Relaxed structures: PtSi

In PtSi, every Pt atom was replaced by Ru or Pd. Each began in the structure of PtSi, and the atoms and the lattice relaxed within its symmetry.

PtSi (Cmcm), relaxed in r2SCAN (our DFT code):
{"group": "Cmcm", "cell": {"a": 3.223, "b": 8.592, "c": 4.638}, "sites": [["Pt", "4c", 0, 0.1002, 0.75], ["Si", "4c", 0, 0.1946, 0.25]]}

PtSi (Cmcm), relaxed in PBEsol (our DFT code):
{"group": "Cmcm", "cell": {"a": 3.054, "b": 8.669, "c": 4.67}, "sites": [["Pt", "4c", 0, 0.0961, 0.75], ["Si", "4c", 0, 0.1917, 0.25]]}

PtSi (Cmcm), relaxed in optB88-vdW (VASP):
{"group": "Cmcm", "cell": {"a": 3.203, "b": 8.658, "c": 4.744}, "sites": [["Pt", "4c", 0, 0.1006, 0.75], ["Si", "4c", 0, 0.1909, 0.25]]}

PtSi (Cmcm), relaxed in r2SCAN-L (VASP):
{"group": "Cmcm", "cell": {"a": 3.231, "b": 8.615, "c": 4.698}, "sites": [["Pt", "4c", 0, 0.1014, 0.75], ["Si", "4c", 0, 0.1921, 0.25]]}

RuSi (Cmcm), unstable to distortion according to a learned potential, relaxed in r2SCAN (our DFT code):
{"group": "Cmcm", "cell": {"a": 3.079, "b": 9.209, "c": 4.148}, "sites": [["Ru", "4c", 0, 0.0845, 0.25], ["Si", "4c", 0, 0.2219, 0.75]]}

RuSi (Cmcm), unstable to distortion according to a learned potential, relaxed in PBEsol (our DFT code):
{"group": "Cmcm", "cell": {"a": 2.959, "b": 9.151, "c": 4.221}, "sites": [["Ru", "4c", 0, 0.0823, 0.25], ["Si", "4c", 0, 0.2157, 0.75]]}

RuSi (Cmcm), unstable to distortion according to a learned potential, relaxed in optB88-vdW (VASP):
{"group": "Cmcm", "cell": {"a": 3.069, "b": 9.196, "c": 4.253}, "sites": [["Ru", "4c", 0, 0.0843, 0.25], ["Si", "4c", 0, 0.2179, 0.75]]}

RuSi (Cmcm), unstable to distortion according to a learned potential, relaxed in r2SCAN-L (VASP):
{"group": "Cmcm", "cell": {"a": 3.093, "b": 9.208, "c": 4.192}, "sites": [["Ru", "4c", 0, 0.0844, 0.25], ["Si", "4c", 0, 0.2208, 0.75]]}

PdSi (Cmcm), unstable to distortion according to a learned potential, relaxed in r2SCAN (our DFT code):
{"group": "Cmcm", "cell": {"a": 3.012, "b": 8.769, "c": 4.676}, "sites": [["Pd", "4c", 0, 0.0915, 0.75], ["Si", "4c", 0, 0.1935, 0.25]]}

PdSi (Cmcm), unstable to distortion according to a learned potential, relaxed in PBEsol (our DFT code):
{"group": "Cmcm", "cell": {"a": 2.919, "b": 8.773, "c": 4.681}, "sites": [["Pd", "4c", 0, 0.0887, 0.75], ["Si", "4c", 0, 0.1918, 0.25]]}

PdSi (Cmcm), unstable to distortion according to a learned potential, relaxed in optB88-vdW (VASP):
{"group": "Cmcm", "cell": {"a": 3.019, "b": 8.825, "c": 4.768}, "sites": [["Pd", "4c", 0, 0.0918, 0.75], ["Si", "4c", 0, 0.1907, 0.25]]}

PdSi (Cmcm), unstable to distortion according to a learned potential, relaxed in r2SCAN-L (VASP):
{"group": "Cmcm", "cell": {"a": 3.023, "b": 8.806, "c": 4.733}, "sites": [["Pd", "4c", 0, 0.0919, 0.75], ["Si", "4c", 0, 0.1918, 0.25]]}

RuSi (Cmcm), held on the lattice of PtSi, relaxed in r2SCAN (our DFT code):
{"group": "Cmcm", "cell": {"a": 3.222, "b": 8.593, "c": 4.638}, "sites": [["Ru", "4c", 0, 0.0868, 0.75], ["Si", "4c", 0, 0.2143, 0.25]]}

RuSi (Cmcm), held on the lattice of PtSi, relaxed in PBEsol (our DFT code):
{"group": "Cmcm", "cell": {"a": 3.054, "b": 8.669, "c": 4.67}, "sites": [["Ru", "4c", 0, 0.0846, 0.75], ["Si", "4c", 0, 0.2073, 0.25]]}

RuSi (Cmcm), held on the lattice of PtSi, relaxed in optB88-vdW (VASP):
{"group": "Cmcm", "cell": {"a": 3.201, "b": 8.66, "c": 4.743}, "sites": [["Ru", "4c", 0, 0.0901, 0.75], ["Si", "4c", 0, 0.2062, 0.25]]}

RuSi (Cmcm), held on the lattice of PtSi, relaxed in r2SCAN-L (VASP):
{"group": "Cmcm", "cell": {"a": 3.231, "b": 8.616, "c": 4.698}, "sites": [["Ru", "4c", 0, 0.0891, 0.75], ["Si", "4c", 0, 0.2104, 0.25]]}
